Relaxed structures: ScGaN2

One point defect at a time was put into ScGaN2: Sc vacancy; O interstitial; Li interstitial. The perfect cell has 36 atoms. Its lattice was held, and the atoms relaxed.

A neutral Sc vacancy in ScGaN2 (P3m1), 36-atom cell, spin-polarized, relaxed in PBEsol (VASP):
{"group": "R3m", "cell": {"a": 10.077, "c": 15.705}, "sites": [["Ga", "9b", 0.2153, 0.1077, 0.9998], ["Ga", "9b", 0.2206, 0.4412, 0.3321], ["Ga", "9b", 0.2216, 0.4431, 0.0011], ["N", "3a", 0, 0, 0.0404], ["N", "3a", 0, 0, 0.3671], ["N", "3a", 0, 0, 0.6848], ["N", "9b", 0.2198, 0.1099, 0.8785], ["N", "9b", 0.2212, 0.4425, 0.2075], ["N", "9b", 0.2218, 0.4436, 0.8775], ["N", "18c", 0.0005, 0.3334, 0.7007], ["Sc", "3a", 0, 0, 0.1751], ["Sc", "3a", 0, 0, 0.5029], ["Sc", "18c", 0.002, 0.3299, 0.8365]]}

A neutral O interstitial in ScGaN2 (P3m1), 36-atom cell, relaxed in PBEsol (VASP):
37
Lattice="-5.0383 -2.9089 5.2349 0 5.8178 5.2349 -5.0383 2.9089 -5.2349" pbc="T T T"
Sc -5.042 2.902 -2.666
N -6.183 5.506 -0.684
N -4.995 2.832 -0.552
Ga -1.691 0.925 0.005
Ga -8.393 0.968 0.041
Ga -6.617 3.749 0.044
Ga -3.354 3.877 -0.036
Ga -4.881 6.767 0.041
Ga -5.055 0.991 0.055
N -1.695 0.911 1.923
N -3.401 3.905 1.853
N -8.395 0.969 1.977
N -5.037 0.963 2.006
N -6.687 3.868 1.971
N -5.016 6.768 1.969
Sc -1.664 2.9 2.375
Sc -6.719 0.002 2.622
Sc -3.35 0 2.615
Sc -8.392 2.916 2.569
Sc -5 2.914 2.604
Sc -6.692 5.803 2.601
Sc -3.346 5.785 2.601
O -2.375 3.291 4.209
N -3.321 0.003 4.733
N -8.313 2.912 4.683
N -5.13 2.946 4.729
N -6.725 5.822 4.737
N -3.433 5.876 4.726
N -6.68 -0.021 4.756
Ga -5.004 1.003 5.241
Ga -6.748 3.884 5.29
Ga -3.665 4.056 5.345
N -4.995 1.014 7.159
N -6.713 3.883 7.241
N -3.335 3.866 7.199
Sc -5.033 2.904 7.847
N -5.022 2.877 9.965

A neutral Li interstitial in ScGaN2 (P3m1), 36-atom cell, relaxed in PBEsol (VASP):
{"group": "R3m", "cell": {"a": 10.077, "c": 15.705}, "sites": [["Ga", "9b", 0.0995, 0.5497, 0.7928], ["Ga", "9b", 0.1071, 0.5536, 0.4511], ["Ga", "9b", 0.1104, 0.2209, 0.4522], ["Li", "3a", 0, 0, 0.055], ["N", "9b", 0.1054, 0.2108, 0.9992], ["N", "9b", 0.1089, 0.5545, 0.3277], ["N", "9b", 0.1099, 0.2198, 0.3283], ["N", "9b", 0.2169, 0.1085, 0.4888], ["N", "9b", 0.2205, 0.1103, 0.1564], ["N", "9b", 0.2221, 0.4441, 0.4815], ["Sc", "9b", 0.2196, 0.4391, 0.9587], ["Sc", "9b", 0.2201, 0.4403, 0.6153], ["Sc", "9b", 0.222, 0.444, 0.2924]]}
